Computed properties of FeNiAgPb (P4mm)

FeNiAgPb was modelled from FeNiHgPb (P4mm; itself made from NiAl by substitution) by replacing Hg by Ag.

We optimised the atoms and lattice with plane-wave PBEsol in VASP, keeping the symmetry. For comparison we relaxed it with the machine-learned potential PET-OMat-S.

Computing times, on virtual CPUs of a shared Intel Xeon server
Method | k-points | One run
PBEsol (VASP) | 12×12×6 | 2.6 min on 1 CPU
PET-OMat-S | n/a | under 1 s on 1 CPU
One run is the wall time to compute the 4-atom cell from scratch, at fixed geometry with those k-points, plus any analysis of its bands, orbitals and charges, which differs between methods.

A machine-learned potential finds that this structure, once disturbed, distorts and gains at least 149 meV per atom. The Fermi velocity is from interpolated bands, which at times puts it 10 to 20% too low. The density of states is a broadened average over interpolated bands, and can be 20% or more from the value at the Fermi level itself. Bulk FeNiAgPb was computed with parallel spins. At its relaxed geometry under PBEsol, the lower of two antiparallel starts ends within 15 meV per magnetic atom, so the true order is left open.

The crystal is tetragonal (P4mm). Its primitive cell in extended XYZ format, in Å:
4
Lattice="3.2496 0 0 0 3.2496 0 0 0 5.9648" pbc="T T T"
Fe 0 0 3.146
Ni 0 0 5.857
Ag 1.625 1.625 4.491
Pb 1.625 1.625 1.418

Property | PBEsol | PET-OMat-S
Formation energy (eV/atom) | 0.433 | 0.435
Spin moment per atom (μB) | 0.77 | n/a
Volume per atom (Å³) | 15.75 | 16.76
Bulk modulus (GPa) | n/a | 79
Density of states at E_F (states/eV per atom) | 1.03 | n/a
Mean Fermi velocity (10⁵ m/s) | 2.7 | n/a

It has no band gap in PBEsol, and the states at the Fermi level are mainly Fe d and Ni d.

At 0 K, PET-OMat-S finds it unstable, with imaginary vibration in a supercell of 16 atoms (down to 65i cm⁻¹). In PBEsol it is unstable against its elements.